Computed properties of Ti2CoH2 (I4/mmm)

This crystal was modelled from Ti2CuH2 (I4/mmm) by replacing Cu by Ni, then replacing Ni by Co.

Structure relaxed by r2SCAN in our DFT code. Also run on that structure: the hybrid HSE06 (VASP). Relaxed separately: PBEsol (our DFT code) and the machine-learned potential PET-OMat-S.

Computing times, on virtual CPUs of a shared AMD EPYC server
Method | k-points | One run
r2SCAN (our DFT code) | 13×13×13 | 69 s on 1 CPU
r2SCAN (VASP) | 13×13×13 | not given
PBEsol (our DFT code) | 13×13×13 | 33 s on 1 CPU
r2SCAN+SOC (VASP) | 13×13×13 | not given
r2SCAN (our DFT code, second run) | 13×13×13 | 53 s on 1 CPU
MS-PBEl (VASP) | 13×13×13 | not given
HSE06 (VASP) | 10×10×10 | not given
RPA@PBEsol (VASP) | n/a | not given
PET-OMat-S | n/a | under 1 s on 1 CPU
One run is the wall time to compute the 5-atom cell from scratch, at fixed geometry with those k-points, plus any analysis of its bands, orbitals and charges, which differs between methods. HSE06 (VASP) takes its exact exchange from every second k-point along each axis. The RPA's time for a cell covers about twenty starts of its program, on the primitive cell and several k-meshes, which count as one run.

r2SCAN tends to overstate a metal's moments. HSE06 tends to make a metal's bands too wide and its moments too large, so a GGA is often nearer to measurement. The density of states is a broadened average over interpolated bands, and can be 20% or more from the value at the Fermi level itself. The spins were started parallel, and another order may lie lower.

Property | r2SCAN | HSE06 | PBEsol | PET-OMat-S
Formation energy (eV/atom) | −0.446 | n/a | −0.483 | −0.423
Spin moment per atom (μB) | 0.20 | 0.21 | 0.15 | n/a
Volume per atom (Å³) | 9.61 | n/a | 9.25 | 9.63
Bulk modulus (GPa) | n/a | n/a | 168 | 152
Density of states at E_F (states/eV per atom) | 0.52 | 0.32 | 0.63 | n/a
Shear modulus (GPa) | n/a | n/a | 64 | 49
Debye temperature from elasticity (K) | n/a | n/a | 537 | 476

It has no band gap in r2SCAN, and the states at the Fermi level are mainly Ti d. It has none in HSE06 either. The hybrid HSE06 in our DFT code has no result, as it relaxes the crystal to another structure. The hybrid HISS in our DFT code has no result, as it relaxes the crystal to another structure.

At 0 K, r2SCAN finds no imaginary vibration at the zone centre. The RPA's numerical error is about 5 meV per atom in a crystal with a clear gap and 15 in one without (40 in a magnetic metal), or at times three times that, so it doesn't resolve smaller differences. Its formation energies count from magnetic elements whose own energies can be 0.1 to 0.2 eV per atom off. In RPA@PBEsol (VASP), at the r2SCAN geometry and so with some strain energy, this crystal's formation energy from the elements is −0.387 eV/atom.

The crystal is tetragonal (I4/mmm). Its primitive cell in POSCAR format:
Ti2CoH2
1.0
0 -2.9684 0
-2.9684 0 0
1.4842 -1.4842 -5.4542
H Ti Co
2 2 1
Direct
0.75 0.75 0.5
0.25 0.25 0.5
0.3604 0.6396 0.2792
0.6396 0.3604 0.7208
0 0 0